Relaxed structures: In4GaAlN6

In In4GaAlN6, every Ga atom was replaced by Sc or Sb. Each began in the structure of In4GaAlN6, and the atoms and the lattice relaxed within its symmetry.

In4SbAlN6 (P3m1), held on the lattice of In4GaAlN6, relaxed in PBEsol:
{"group": "P3m1", "cell": {"a": 3.4, "c": 16.694}, "sites": [["Al", "1a", 0, 0, 0.5012], ["In", "1a", 0, 0, 0.1805], ["In", "1a", 0, 0, 0.8195], ["In", "1c", "2/3", "1/3", 0.3479], ["In", "1c", "2/3", "1/3", 0.6518], ["N", "1a", 0, 0, 0.306], ["N", "1a", 0, 0, 0.611], ["N", "1a", 0, 0, 0.947], ["N", "1c", "2/3", "1/3", 0.1376], ["N", "1c", "2/3", "1/3", 0.4754], ["N", "1c", "2/3", "1/3", 0.7779], ["Sb", "1c", "2/3", "1/3", 0.0041]]}
